Crystal record: AgFeSi2O6 (C2/c)

The starting structure is that of NaTiSi2O6 (C2/c), with Ti replaced by Fe, and Na replaced by Ag.

VASP relaxed the atoms and the lattice in PBE+U, with PBE PAW potentials (O, Si, Fe_pv, Ag), a 520 eV cutoff, Gaussian smearing of 0.05 eV, U = 5.3 eV on Fe d and 4×4×5 k-points along the computed cell's own vectors. r2SCAN was run once at that geometry, with no U, from the same starting spins. The spins are collinear and spin–orbit coupling is left out, so no moment has an orbital part. An atom's moment is the part within a sphere round it, so the atoms' moments needn't add up to the cell's. In a test, such moments on V to Ni lay typically 0.2 to 0.4 μB from measured ordered moments. In a test, a search of spin orders like the one below ended with antiparallel spins for three in four known antiferromagnets, and with parallel ones for seven in eight ferromagnets.

Computing times, on virtual CPUs of a shared Intel Xeon server
Method | k-points | Work | Runs | Total CPU time
PBE+U (VASP) | 4×4×5 | 1 cell of 20 atoms, relaxed | 5 | 65 min
r2SCAN (VASP) | 4×4×5 | 1 cell of 20 atoms, fixed geometry | 1 | 30 min
A total includes any relaxation, mostly from another method's geometry, and further runs for band edges, spin states, other properties or references, whose cells and meshes can differ.

The PBE+U formation energy is against the pure elements, each relaxed by the same method but with no U on Fe. It includes the fitted corrections of Wang et al. (2021) that the Materials Project uses: −0.687 eV for each O and −2.256 eV for each Fe. In a test on known compounds, such values lay typically 0.05 eV per atom from measured enthalpies, and over 0.18 in one case of ten. It doesn't show whether the crystal is stable against other compounds.

The crystal is monoclinic (C2/c). Its 20-atom cell in extended XYZ format, in Å:
20
Lattice="4.9429 -4.5229 -0.0714 4.9429 4.5229 -0.0714 -1.5455 0 5.1793" pbc="T T T"
O 5.26 -2.279 3.625
O 3.08 2.279 1.411
O 7.412 -0.638 4.376
O 0.929 0.638 0.661
O 4.905 -0.039 5.056
O 3.435 0.039 -0.019
O 5.678 0.039 2.466
O 2.662 -0.039 2.571
O 2.307 -2.279 4.001
O 6.033 2.279 1.036
O 0.156 -0.638 3.251
O 8.184 0.638 1.786
Si 2.507 0.789 1.132
Si 1.734 -0.789 3.722
Si 5.834 -0.789 3.904
Si 6.606 0.789 1.315
Fe 4.556 3.567 1.223
Fe 3.784 -3.567 3.813
Ag 3.784 1.863 3.813
Ag 4.556 -1.863 1.223

Spin moments in μB, in the same order of atoms:
PBE+U: −0.10 0.10 0.02 −0.02 0.00 0.00 0.00 0.00 −0.10 0.10 0.02 −0.02 0.01 −0.01 −0.01 0.01 4.34 −4.34 0.01 −0.01
r2SCAN: −0.13 0.13 0.02 −0.02 0.00 0.00 0.00 0.00 −0.13 0.13 0.02 −0.02 0.01 −0.01 −0.01 0.01 4.18 −4.18 0.01 −0.01

Net spin moment of the 20-atom cell: PBE+U gives 0.00 μB, r2SCAN gives 0.00 μB
Formation energy: PBE+U gives −2.387 eV/atom
Volume: PBE+U gives 11.53 Å³ per atom

In PBE+U the state given has antiparallel spins that cancel, and a gap at the computed k-points. Its spins started with sizes of 5 μB on Fe. The crystal was first relaxed from a start with parallel spins, and one other pattern of signs was then tried at that geometry. That lay 16 meV per atom of Fe below the first state, so it was relaxed in its turn and is the one given. The first had parallel spins, with a net moment of 10.00 μB for this cell. An order that wasn't tried may lie lower. The relaxation kept the symmetry of the atoms and their starting spins. Any distortions of under 0.02 Å were then averaged out.